Relaxed structures: Na4OI2

Films of Na4OI2 with (100) faces were cut to different thicknesses. Each has the bulk's composition, and bare surfaces. The in-plane lattice was held at the bulk's, and all atoms relaxed.

Na4OI2 (I4/mmm), relaxed in HSE06:
{"group": "I4/mmm", "cell": {"a": 4.655, "c": 16.046}, "sites": [["I", "4e", 0, 0, 0.3474], ["Na", "4c", 0, 0.5, 0], ["Na", "4e", 0, 0, 0.1408], ["O", "2a", 0, 0, 0]]}

Na4OI2 (I4/mmm), relaxed in r2SCAN+D4:
{"group": "I4/mmm", "cell": {"a": 4.626, "c": 15.859}, "sites": [["I", "4e", 0, 0, 0.3478], ["Na", "4c", 0, 0.5, 0], ["Na", "4e", 0, 0, 0.1425], ["O", "2a", 0, 0, 0]]}

The (100) surface of Na4OI2 (I4/mmm), 4.6 Å film, relaxed in HSE06:
14
Lattice="16.0474 0 0 0 4.6552 0 0 0 15.3138" pbc="T T F"
Na 0 0 6.155
I 2.526 2.328 6.219
I 13.521 2.328 6.219
Na 8.024 0 6.85
Na 5.792 2.328 6.944
Na 10.256 2.328 6.944
O 8.024 2.328 6.95
O 0 0 8.364
Na 2.232 0 8.37
Na 13.815 0 8.37
Na 0 2.328 8.463
I 5.497 0 9.094
I 10.55 0 9.094
Na 8.024 2.328 9.159

The (100) surface of Na4OI2 (I4/mmm), 4.6 Å film, relaxed in PBEsol:
14
Lattice="15.8656 0 0 0 4.6282 0 0 0 15.3138" pbc="T T F"
Na 0 0 6.168
I 2.49 2.314 6.242
I 13.376 2.314 6.242
Na 7.933 0 6.823
Na 5.695 2.314 6.922
O 7.933 2.314 6.931
Na 10.17 2.314 6.922
O 0 0 8.383
Na 2.238 0 8.392
Na 13.628 0 8.392
Na 0 2.314 8.491
I 5.443 0 9.072
I 10.423 0 9.072
Na 7.933 2.314 9.146

The (100) surface of Na4OI2 (I4/mmm), 4.6 Å film, relaxed in r2SCAN:
14
Lattice="15.9372 0 0 0 4.6417 0 0 0 15.3138" pbc="T T F"
Na 0 0 6.165
I 2.496 2.321 6.236
I 13.441 2.321 6.236
Na 7.969 0 6.831
Na 5.733 2.321 6.919
O 7.969 2.321 6.934
Na 10.204 2.321 6.919
O 0 0 8.38
Na 2.236 0 8.395
Na 13.701 0 8.395
Na 0 2.321 8.483
I 5.473 0 9.078
I 10.464 0 9.078
Na 7.969 2.321 9.149

The (100) surface of Na4OI2 (I4/mmm), 4.6 Å film, relaxed in r2SCAN+D4:
14
Lattice="15.8583 0 0 0 4.6259 0 0 0 15.3138" pbc="T T F"
Na 0 0 6.168
I 2.485 2.313 6.232
I 13.374 2.313 6.232
Na 7.929 0 6.822
Na 5.695 2.313 6.915
O 7.929 2.313 6.93
Na 10.163 2.313 6.915
O 0 0 8.384
Na 2.234 0 8.399
Na 13.625 0 8.399
Na 0 2.313 8.492
I 5.445 0 9.082
I 10.414 0 9.082
Na 7.929 2.313 9.146

The (100) surface of Na4OI2 (I4/mmm), 6.9 Å film, relaxed in HSE06:
21
Lattice="16.0474 0 0 0 4.6552 0 0 0 17.6277" pbc="T T F"
Na 8.024 0 6.448
I 2.476 2.328 6.416
I 13.572 2.328 6.416
Na 0 0 6.571
Na 5.769 2.328 6.571
O 8.024 2.328 6.556
Na 10.278 2.328 6.571
O 0 0 8.814
Na 2.274 0 8.814
I 5.605 0 8.814
I 10.442 0 8.814
Na 13.773 0 8.814
Na 0 2.328 8.814
Na 8.024 2.328 8.814
Na 0 0 11.057
Na 5.769 2.328 11.057
O 8.024 2.328 11.072
Na 10.278 2.328 11.057
Na 8.024 0 11.18
I 2.476 2.328 11.211
I 13.572 2.328 11.211

The (100) surface of Na4OI2 (I4/mmm), 6.9 Å film, relaxed in PBEsol:
21
Lattice="15.8656 0 0 0 4.6282 0 0 0 17.6277" pbc="T T F"
Na 7.933 0 6.44
I 2.447 2.314 6.447
I 13.418 2.314 6.447
Na 0 0 6.569
Na 5.673 2.314 6.574
O 7.933 2.314 6.555
Na 10.193 2.314 6.574
O 0 0 8.814
Na 2.275 0 8.814
I 5.541 0 8.814
I 10.325 0 8.814
Na 13.591 0 8.814
Na 0 2.314 8.814
Na 7.933 2.314 8.814
Na 0 0 11.059
Na 5.673 2.314 11.054
O 7.933 2.314 11.073
Na 10.193 2.314 11.054
Na 7.933 0 11.188
I 2.447 2.314 11.181
I 13.418 2.314 11.181

The (100) surface of Na4OI2 (I4/mmm), 6.9 Å film, relaxed in r2SCAN:
21
Lattice="15.9372 0 0 0 4.6417 0 0 0 17.6277" pbc="T T F"
Na 7.969 0 6.444
I 2.449 2.321 6.432
I 13.488 2.321 6.432
Na 0 0 6.567
Na 5.71 2.321 6.57
O 7.969 2.321 6.557
Na 10.228 2.321 6.57
O 0 0 8.814
Na 2.273 0 8.814
I 5.58 0 8.814
I 10.357 0 8.814
Na 13.664 0 8.814
Na 0 2.321 8.814
Na 7.969 2.321 8.814
Na 0 0 11.06
Na 5.71 2.321 11.058
O 7.969 2.321 11.07
Na 10.228 2.321 11.058
Na 7.969 0 11.184
I 2.449 2.321 11.196
I 13.488 2.321 11.196

The (100) surface of Na4OI2 (I4/mmm), 6.9 Å film, relaxed in r2SCAN+D4:
21
Lattice="15.8583 0 0 0 4.6259 0 0 0 17.6277" pbc="T T F"
Na 7.929 0 6.44
I 2.435 2.313 6.435
I 13.423 2.313 6.435
Na 0 0 6.567
Na 5.673 2.313 6.568
O 7.929 2.313 6.557
Na 10.185 2.313 6.568
O 0 0 8.814
Na 2.269 0 8.814
I 5.55 0 8.814
I 10.308 0 8.814
Na 13.59 0 8.814
Na 0 2.313 8.814
Na 7.929 2.313 8.814
Na 0 0 11.06
Na 5.673 2.313 11.06
O 7.929 2.313 11.071
Na 10.185 2.313 11.06
Na 7.929 0 11.188
I 2.435 2.313 11.193
I 13.423 2.313 11.193

The (100) surface of Na4OI2 (I4/mmm), 9.3 Å film, relaxed in HSE06:
28
Lattice="16.0474 0 0 0 4.6552 0 0 0 19.9415" pbc="T T F"
I 2.46 2.328 6.29
I 13.587 2.328 6.29
Na 0 0 6.386
Na 8.024 0 6.654
Na 5.797 2.328 6.714
O 8.024 2.328 6.742
Na 10.25 2.328 6.714
O 0 0 8.639
Na 2.277 0 8.569
Na 13.77 0 8.569
Na 0 2.328 8.614
I 5.562 0 8.89
I 10.486 0 8.89
Na 8.024 2.328 9.023
Na 0 0 10.919
I 2.462 2.328 11.052
I 13.585 2.328 11.052
Na 8.024 0 11.328
O 8.024 2.328 11.303
Na 5.746 2.328 11.372
Na 10.301 2.328 11.372
O 0 0 13.199
Na 2.227 0 13.227
Na 13.821 0 13.227
Na 0 2.328 13.287
Na 8.024 2.328 13.556
I 5.563 0 13.651
I 10.484 0 13.651

The (100) surface of Na4OI2 (I4/mmm), 9.3 Å film, relaxed in PBEsol:
28
Lattice="15.8656 0 0 0 4.6282 0 0 0 19.9415" pbc="T T F"
I 2.441 2.314 6.318
I 13.424 2.314 6.318
Na 0 0 6.382
Na 7.933 0 6.656
Na 5.697 2.314 6.73
Na 10.168 2.314 6.73
O 7.933 2.314 6.753
O 0 0 8.635
Na 2.279 0 8.58
Na 13.587 0 8.58
Na 0 2.314 8.615
I 5.498 0 8.913
I 10.368 0 8.913
Na 7.933 2.314 9.03
Na 0 0 10.912
I 2.435 2.314 11.028
I 13.431 2.314 11.028
Na 7.933 0 11.326
O 7.933 2.314 11.306
Na 5.654 2.314 11.362
Na 10.211 2.314 11.362
O 0 0 13.188
Na 2.235 0 13.211
Na 13.63 0 13.211
Na 0 2.314 13.285
I 5.491 0 13.623
I 10.374 0 13.623
Na 7.933 2.314 13.559

The (100) surface of Na4OI2 (I4/mmm), 9.3 Å film, relaxed in r2SCAN:
28
Lattice="15.9372 0 0 0 4.6417 0 0 0 19.9415" pbc="T T F"
I 2.444 2.321 6.309
I 13.493 2.321 6.309
Na 0 0 6.387
Na 7.969 0 6.652
Na 5.736 2.321 6.714
O 7.969 2.321 6.745
Na 10.202 2.321 6.714
O 0 0 8.641
Na 2.278 0 8.584
Na 13.659 0 8.584
Na 0 2.321 8.619
I 5.54 0 8.902
I 10.397 0 8.902
Na 7.969 2.321 9.023
Na 0 0 10.919
I 2.429 2.321 11.04
I 13.509 2.321 11.04
Na 7.969 0 11.323
O 7.969 2.321 11.301
Na 5.691 2.321 11.357
Na 10.247 2.321 11.357
O 0 0 13.197
Na 2.233 0 13.228
Na 13.704 0 13.228
Na 0 2.321 13.29
I 5.524 0 13.632
I 10.413 0 13.632
Na 7.969 2.321 13.555

The (100) surface of Na4OI2 (I4/mmm), 9.3 Å film, relaxed in r2SCAN+D4:
28
Lattice="15.8583 0 0 0 4.6259 0 0 0 19.9415" pbc="T T F"
I 2.434 2.313 6.318
I 13.424 2.313 6.318
Na 0 0 6.393
Na 7.929 0 6.645
Na 5.698 2.313 6.713
O 7.929 2.313 6.742
Na 10.161 2.313 6.713
O 0 0 8.647
Na 2.274 0 8.593
Na 13.585 0 8.593
Na 0 2.313 8.626
I 5.513 0 8.906
I 10.345 0 8.906
Na 7.929 2.313 9.019
Na 0 0 10.923
I 2.416 2.313 11.035
I 13.442 2.313 11.035
Na 7.929 0 11.316
Na 5.656 2.313 11.349
O 7.929 2.313 11.294
Na 10.203 2.313 11.349
O 0 0 13.199
Na 2.231 0 13.229
Na 13.627 0 13.229
Na 0 2.313 13.297
Na 7.929 2.313 13.548
I 5.495 0 13.623
I 10.363 0 13.623

The (100) surface of Na4OI2 (I4/mmm), 11.6 Å film, relaxed in HSE06:
35
Lattice="16.0474 0 0 0 4.6552 0 0 0 22.2553" pbc="T T F"
I 2.45 2.328 6.385
I 13.598 2.328 6.385
Na 0 0 6.541
Na 8.024 0 6.478
Na 5.78 2.328 6.578
O 8.024 2.328 6.581
Na 10.267 2.328 6.578
Na 2.262 0 8.723
Na 13.786 0 8.723
O 0 0 8.8
I 5.587 0 8.774
I 10.46 0 8.774
Na 0 2.328 8.792
Na 8.024 2.328 8.849
Na 0 0 11.128
Na 8.024 0 11.128
I 2.475 2.328 11.128
Na 5.741 2.328 11.128
O 8.024 2.328 11.128
Na 10.306 2.328 11.128
I 13.572 2.328 11.128
Na 8.024 2.328 13.406
O 0 0 13.455
Na 2.262 0 13.532
I 5.587 0 13.481
I 10.46 0 13.481
Na 13.786 0 13.532
Na 0 2.328 13.463
Na 0 0 15.715
Na 5.78 2.328 15.678
O 8.024 2.328 15.675
Na 10.267 2.328 15.678
Na 8.024 0 15.778
I 2.45 2.328 15.871
I 13.598 2.328 15.871

The (100) surface of Na4OI2 (I4/mmm), 11.6 Å film, relaxed in PBEsol:
35
Lattice="15.8656 0 0 0 4.6282 0 0 0 22.2553" pbc="T T F"
I 2.426 2.314 6.429
I 13.44 2.314 6.429
Na 7.933 0 6.475
Na 0 0 6.551
Na 5.681 2.314 6.593
O 7.933 2.314 6.587
Na 10.184 2.314 6.593
Na 2.265 0 8.744
Na 13.601 0 8.744
O 0 0 8.811
I 5.52 0 8.791
I 10.345 0 8.791
Na 0 2.314 8.804
Na 7.933 2.314 8.854
Na 0 0 11.128
Na 7.933 0 11.128
I 2.452 2.314 11.128
Na 5.649 2.314 11.128
O 7.933 2.314 11.128
Na 10.216 2.314 11.128
I 13.414 2.314 11.128
O 0 0 13.444
Na 7.933 2.314 13.402
Na 2.265 0 13.511
I 5.52 0 13.465
I 10.345 0 13.465
Na 13.601 0 13.511
Na 0 2.314 13.451
Na 0 0 15.704
Na 5.681 2.314 15.663
O 7.933 2.314 15.668
Na 10.184 2.314 15.663
Na 7.933 0 15.78
I 2.426 2.314 15.826
I 13.44 2.314 15.826

The (100) surface of Na4OI2 (I4/mmm), 11.6 Å film, relaxed in r2SCAN:
35
Lattice="15.9372 0 0 0 4.6417 0 0 0 22.2553" pbc="T T F"
I 2.427 2.321 6.408
I 13.51 2.321 6.408
Na 0 0 6.545
Na 7.969 0 6.478
Na 5.719 2.321 6.582
O 7.969 2.321 6.586
Na 10.218 2.321 6.582
Na 2.263 0 8.737
Na 13.674 0 8.737
O 0 0 8.806
I 5.56 0 8.785
I 10.377 0 8.785
Na 0 2.321 8.798
Na 7.969 2.321 8.852
Na 0 0 11.128
Na 7.969 0 11.128
I 2.446 2.321 11.128
Na 5.685 2.321 11.128
O 7.969 2.321 11.128
Na 10.252 2.321 11.128
I 13.491 2.321 11.128
O 0 0 13.449
Na 7.969 2.321 13.403
Na 2.263 0 13.518
I 5.56 0 13.47
I 10.377 0 13.47
Na 13.674 0 13.518
Na 0 2.321 13.458
Na 0 0 15.711
Na 5.719 2.321 15.674
O 7.969 2.321 15.669
Na 10.218 2.321 15.674
Na 7.969 0 15.778
I 2.427 2.321 15.848
I 13.51 2.321 15.848

The (100) surface of Na4OI2 (I4/mmm), 11.6 Å film, relaxed in r2SCAN+D4:
35
Lattice="15.8583 0 0 0 4.6259 0 0 0 22.2553" pbc="T T F"
I 2.416 2.313 6.419
I 13.442 2.313 6.419
Na 7.929 0 6.478
Na 0 0 6.551
Na 5.682 2.313 6.587
O 7.929 2.313 6.59
Na 10.176 2.313 6.587
Na 2.26 0 8.745
Na 13.599 0 8.745
O 0 0 8.811
I 5.531 0 8.795
I 10.328 0 8.795
Na 0 2.313 8.803
Na 7.929 2.313 8.855
Na 0 0 11.128
Na 7.929 0 11.128
I 2.433 2.313 11.128
Na 5.651 2.313 11.128
O 7.929 2.313 11.128
Na 10.207 2.313 11.128
I 13.426 2.313 11.128
O 0 0 13.444
Na 7.929 2.313 13.4
Na 2.26 0 13.51
I 5.531 0 13.461
I 10.328 0 13.461
Na 13.599 0 13.51
Na 0 2.313 13.452
Na 0 0 15.704
Na 5.682 2.313 15.668
O 7.929 2.313 15.665
Na 10.176 2.313 15.668
Na 7.929 0 15.777
I 2.416 2.313 15.837
I 13.442 2.313 15.837
